Relaxed structures: PtIn2

In PtIn2, one In atom in 16 was replaced by Ga, Hg or Pb. All runs used one cell of 24 atoms, in which the atoms and the lattice relaxed.

PtIn2 (Fm-3m), relaxed in HSE03:
{"group": "Fm-3m", "cell": {"a": 6.412}, "sites": [["In", "8c", 0.25, 0.25, 0.25], ["Pt", "4a", 0, 0, 0]]}

Ga substituting for In in PtIn2 (Fm-3m), 1 in 16, relaxed in r2SCAN:
{"group": "F-43m", "cell": {"a": 12.757}, "sites": [["Ga", "4a", 0, 0, 0], ["In", "4b", 0, 0, 0.5], ["In", "4c", 0.25, 0.25, 0.25], ["In", "4d", 0.25, 0.25, 0.75], ["In", "24f", 0, 0, 0.2488], ["In", "24g", 0.001, 0.25, 0.25], ["Pt", "16e", 0.1213, 0.1213, 0.1213], ["Pt", "16e", 0.125, 0.125, 0.625]]}

Ga substituting for In in PtIn2 (Fm-3m), 1 in 16, relaxed in PBEsol:
{"group": "F-43m", "cell": {"a": 12.696}, "sites": [["Ga", "4a", 0, 0, 0], ["In", "4b", 0, 0, 0.5], ["In", "4c", 0.25, 0.25, 0.25], ["In", "4d", 0.25, 0.25, 0.75], ["In", "24f", 0, 0, 0.2491], ["In", "24g", 0.001, 0.25, 0.25], ["Pt", "16e", 0.1212, 0.1212, 0.1212], ["Pt", "16e", 0.125, 0.125, 0.625]]}

Ga substituting for In in PtIn2 (Fm-3m), 1 in 16, relaxed in r2SCAN+SOC:
{"group": "F-43m", "cell": {"a": 12.745}, "sites": [["Ga", "4a", 0, 0, 0], ["In", "4b", 0, 0, 0.5], ["In", "4c", 0.25, 0.25, 0.25], ["In", "4d", 0.25, 0.25, 0.75], ["In", "24f", 0, 0, 0.2489], ["In", "24g", 0.0008, 0.25, 0.25], ["Pt", "16e", 0.1214, 0.1214, 0.1214], ["Pt", "16e", 0.125, 0.125, 0.625]]}

Ga substituting for In in PtIn2 (Fm-3m), 1 in 16, relaxed in HSE06:
{"group": "F-43m", "cell": {"a": 12.759}, "sites": [["Ga", "4a", 0, 0, 0], ["In", "4b", 0, 0, 0.5], ["In", "4c", 0.25, 0.25, 0.25], ["In", "4d", 0.25, 0.25, 0.75], ["In", "24f", 0, 0, 0.2488], ["In", "24g", 0.0009, 0.25, 0.25], ["Pt", "16e", 0.1216, 0.1216, 0.1216], ["Pt", "16e", 0.125, 0.125, 0.625]]}

Ga substituting for In in PtIn2 (Fm-3m), 1 in 16, relaxed in HSE03:
{"group": "F-43m", "cell": {"a": 12.775}, "sites": [["Ga", "4a", 0, 0, 0], ["In", "4b", 0, 0, 0.5], ["In", "4c", 0.25, 0.25, 0.25], ["In", "4d", 0.25, 0.25, 0.75], ["In", "24f", 0, 0, 0.2488], ["In", "24g", 0.0009, 0.25, 0.25], ["Pt", "16e", 0.1215, 0.1215, 0.1215], ["Pt", "16e", 0.125, 0.125, 0.625]]}

Hg substituting for In in PtIn2 (Fm-3m), 1 in 16, relaxed in r2SCAN:
{"group": "F-43m", "cell": {"a": 12.812}, "sites": [["Hg", "4a", 0, 0, 0], ["In", "4b", 0, 0, 0.5], ["In", "4c", 0.25, 0.25, 0.25], ["In", "4d", 0.25, 0.25, 0.75], ["In", "24f", 0, 0, 0.2487], ["In", "24g", 0.0011, 0.25, 0.75], ["Pt", "16e", 0.1248, 0.1248, 0.6248], ["Pt", "16e", 0.1273, 0.1273, 0.1273]]}

Hg substituting for In in PtIn2 (Fm-3m), 1 in 16, relaxed in PBEsol:
{"group": "F-43m", "cell": {"a": 12.746}, "sites": [["Hg", "4a", 0, 0, 0], ["In", "4b", 0, 0, 0.5], ["In", "4c", 0.25, 0.25, 0.25], ["In", "4d", 0.25, 0.25, 0.75], ["In", "24f", 0, 0, 0.2483], ["In", "24g", 0.0009, 0.25, 0.75], ["Pt", "16e", 0.1248, 0.1248, 0.6248], ["Pt", "16e", 0.1271, 0.1271, 0.1271]]}

Hg substituting for In in PtIn2 (Fm-3m), 1 in 16, relaxed in r2SCAN+SOC:
{"group": "F-43m", "cell": {"a": 12.796}, "sites": [["Hg", "4a", 0, 0, 0], ["In", "4b", 0, 0, 0.5], ["In", "4c", 0.25, 0.25, 0.25], ["In", "4d", 0.25, 0.25, 0.75], ["In", "24f", 0, 0, 0.2486], ["In", "24g", 0.0009, 0.25, 0.75], ["Pt", "16e", 0.1249, 0.1249, 0.6249], ["Pt", "16e", 0.127, 0.127, 0.127]]}

Hg substituting for In in PtIn2 (Fm-3m), 1 in 16, relaxed in HSE06:
{"group": "F-43m", "cell": {"a": 12.813}, "sites": [["Hg", "4a", 0, 0, 0], ["In", "4b", 0, 0, 0.5], ["In", "4c", 0.25, 0.25, 0.25], ["In", "4d", 0.25, 0.25, 0.75], ["In", "24f", 0, 0, 0.2486], ["In", "24g", 0.0011, 0.25, 0.75], ["Pt", "16e", 0.1248, 0.1248, 0.6248], ["Pt", "16e", 0.1272, 0.1272, 0.1272]]}

Hg substituting for In in PtIn2 (Fm-3m), 1 in 16, relaxed in HSE03:
{"group": "F-43m", "cell": {"a": 12.829}, "sites": [["Hg", "4a", 0, 0, 0], ["In", "4b", 0, 0, 0.5], ["In", "4c", 0.25, 0.25, 0.25], ["In", "4d", 0.25, 0.25, 0.75], ["In", "24f", 0, 0, 0.2485], ["In", "24g", 0.001, 0.25, 0.75], ["Pt", "16e", 0.1248, 0.1248, 0.6248], ["Pt", "16e", 0.1273, 0.1273, 0.1273]]}

Pb substituting for In in PtIn2 (Fm-3m), 1 in 16, relaxed in r2SCAN:
{"group": "F-43m", "cell": {"a": 12.85}, "sites": [["In", "4b", 0, 0, 0.5], ["In", "4c", 0.25, 0.25, 0.25], ["In", "4d", 0.25, 0.25, 0.75], ["In", "24f", 0, 0, 0.2525], ["In", "24g", 0.0002, 0.25, 0.75], ["Pb", "4a", 0, 0, 0], ["Pt", "16e", 0.1251, 0.1251, 0.6251], ["Pt", "16e", 0.1266, 0.1266, 0.1266]]}

Pb substituting for In in PtIn2 (Fm-3m), 1 in 16, relaxed in PBEsol:
{"group": "F-43m", "cell": {"a": 12.786}, "sites": [["In", "4b", 0, 0, 0.5], ["In", "4c", 0.25, 0.25, 0.25], ["In", "4d", 0.25, 0.25, 0.75], ["In", "24f", 0, 0, 0.2523], ["In", "24g", 0.0002, 0.25, 0.75], ["Pb", "4a", 0, 0, 0], ["Pt", "16e", 0.1251, 0.1251, 0.6251], ["Pt", "16e", 0.1267, 0.1267, 0.1267]]}

Pb substituting for In in PtIn2 (Fm-3m), 1 in 16, relaxed in r2SCAN+SOC:
{"group": "F-43m", "cell": {"a": 12.833}, "sites": [["In", "4b", 0, 0, 0.5], ["In", "4c", 0.25, 0.25, 0.25], ["In", "4d", 0.25, 0.25, 0.75], ["In", "24f", 0, 0, 0.2527], ["In", "24g", 0.0002, 0.25, 0.75], ["Pb", "4a", 0, 0, 0], ["Pt", "16e", 0.1252, 0.1252, 0.6252], ["Pt", "16e", 0.1264, 0.1264, 0.1264]]}

Pb substituting for In in PtIn2 (Fm-3m), 1 in 16, relaxed in HSE06:
{"group": "F-43m", "cell": {"a": 12.846}, "sites": [["In", "4b", 0, 0, 0.5], ["In", "4c", 0.25, 0.25, 0.25], ["In", "4d", 0.25, 0.25, 0.75], ["In", "24f", 0, 0, 0.2524], ["In", "24g", 0, 0.25, 0.25], ["Pb", "4a", 0, 0, 0], ["Pt", "16e", 0.1252, 0.1252, 0.6252], ["Pt", "16e", 0.1264, 0.1264, 0.1264]]}

Pb substituting for In in PtIn2 (Fm-3m), 1 in 16, relaxed in HSE03:
{"group": "F-43m", "cell": {"a": 12.862}, "sites": [["In", "4b", 0, 0, 0.5], ["In", "4c", 0.25, 0.25, 0.25], ["In", "4d", 0.25, 0.25, 0.75], ["In", "24f", 0, 0, 0.2524], ["In", "24g", 0, 0.25, 0.75], ["Pb", "4a", 0, 0, 0], ["Pt", "16e", 0.1252, 0.1252, 0.6252], ["Pt", "16e", 0.1264, 0.1264, 0.1264]]}
